Relaxed structures: CaWO4

In CaWO4, a fraction x of the Ca atoms was replaced by Sr. Every composition used one cell of 12 atoms with 2 of these sites, and the atoms and the lattice relaxed.

SrCaW2O8 (I-4), relaxed in PBEsol (VASP):
{"group": "I-4", "cell": {"a": 5.331, "c": 11.547}, "sites": [["Ca", "2b", 0, 0, 0.5], ["O", "8g", 0.1438, 0.2595, 0.3371], ["O", "8g", 0.1576, 0.7638, 0.916], ["Sr", "2d", 0, 0.5, 0.75], ["W", "2a", 0, 0, 0], ["W", "2c", 0, 0.5, 0.25]]}
